Relaxed structures: WMoTe4

In a sheet of WMoTe4, every Mo atom was replaced by Ti, V, Nb or Hf. Each began in the structure of WMoTe4, and the atoms and the in-plane lattice relaxed within its symmetry.

A sheet of WTiTe4, relaxed in r2SCAN (VASP):
6
Lattice="6.6092 0 0 0 3.471 0 0 0 17.1372" pbc="T T F"
Te 1.03 0 6.548
Te 4.296 1.736 7.076
Ti 0.225 1.736 8.537
W 2.754 0 8.625
Te 5.235 0 10.033
Te 2.068 1.736 10.587

A sheet of WTiTe4, relaxed in PBEsol (VASP):
6
Lattice="6.4598 0 0 0 3.2952 0 0 0 17.1372" pbc="T T F"
Te 1.076 0 6.456
Te 4.22 1.648 7.042
Ti 0.268 1.648 8.501
W 2.65 0 8.643
Te 5.107 0 10.098
Te 1.933 1.648 10.665

A sheet of WVTe4, relaxed in r2SCAN (VASP):
6
Lattice="6.3931 0 0 0 3.3371 0 0 0 17.1158" pbc="T T F"
Te 0.98 0 6.493
Te 4.216 1.669 7.054
V 0.312 1.669 8.482
W 2.598 0 8.636
Te 5.107 0 10.042
Te 1.884 1.669 10.634

A sheet of WVTe4, relaxed in PBEsol (VASP):
6
Lattice="6.3198 0 0 0 3.2619 0 0 0 17.1158" pbc="T T F"
Te 0.983 0 6.481
Te 4.195 1.631 7.054
V 0.306 1.631 8.479
W 2.567 0 8.637
Te 5.041 0 10.042
Te 1.832 1.631 10.647

A sheet of WNbTe4, relaxed in r2SCAN (VASP):
6
Lattice="6.5524 0 0 0 3.3768 0 0 0 17.2015" pbc="T T F"
Te 1.089 0 6.45
Te 4.273 1.688 7.086
Nb 0.299 1.688 8.518
W 2.668 0 8.676
Te 5.161 0 10.164
Te 1.983 1.688 10.703

A sheet of WNbTe4, relaxed in PBEsol (VASP):
6
Lattice="6.4788 0 0 0 3.3075 0 0 0 17.2015" pbc="T T F"
Te 1.094 0 6.445
Te 4.242 1.654 7.085
Nb 0.289 1.654 8.516
W 2.64 0 8.676
Te 5.093 0 10.164
Te 1.942 1.654 10.713

A sheet of WHfTe4, unstable to distortion according to a learned potential, relaxed in r2SCAN (VASP):
6
Lattice="6.4983 0 0 0 3.7633 0 0 0 17.2272" pbc="T T F"
Te 0.981 0 6.8
Te 4.119 1.882 6.857
W 3.099 0 8.612
Hf 6.348 1.882 8.612
Te 5.217 0 10.425
Te 2.079 1.882 10.368

A sheet of WHfTe4, unstable to distortion according to a learned potential, relaxed in PBEsol (VASP):
6
Lattice="6.2617 0 0 0 3.6571 0 0 0 17.2272" pbc="T T F"
Te 0.941 0 6.746
Te 3.97 1.829 6.811
W 2.986 0 8.612
Hf 6.117 1.829 8.612
Te 2.003 1.829 10.414
Te 5.032 0 10.479

A sheet of WVTe4, held on the lattice of WMoTe4, relaxed in r2SCAN (VASP):
6
Lattice="6.324 0 0 0 3.4986 0 0 0 17.1809" pbc="T T F"
Te 0.899 0 6.574
Te 4.14 1.749 7.146
V 0.311 1.749 8.518
W 2.563 0 8.685
Te 5.077 0 9.971
Te 1.944 1.749 10.648

A sheet of WVTe4, held on the lattice of WMoTe4, relaxed in PBEsol (VASP):
6
Lattice="6.2648 0 0 0 3.4226 0 0 0 17.1809" pbc="T T F"
Te 0.904 0 6.557
Te 4.118 1.711 7.133
V 0.309 1.711 8.511
W 2.539 0 8.684
Te 5.028 0 9.998
Te 1.898 1.711 10.658
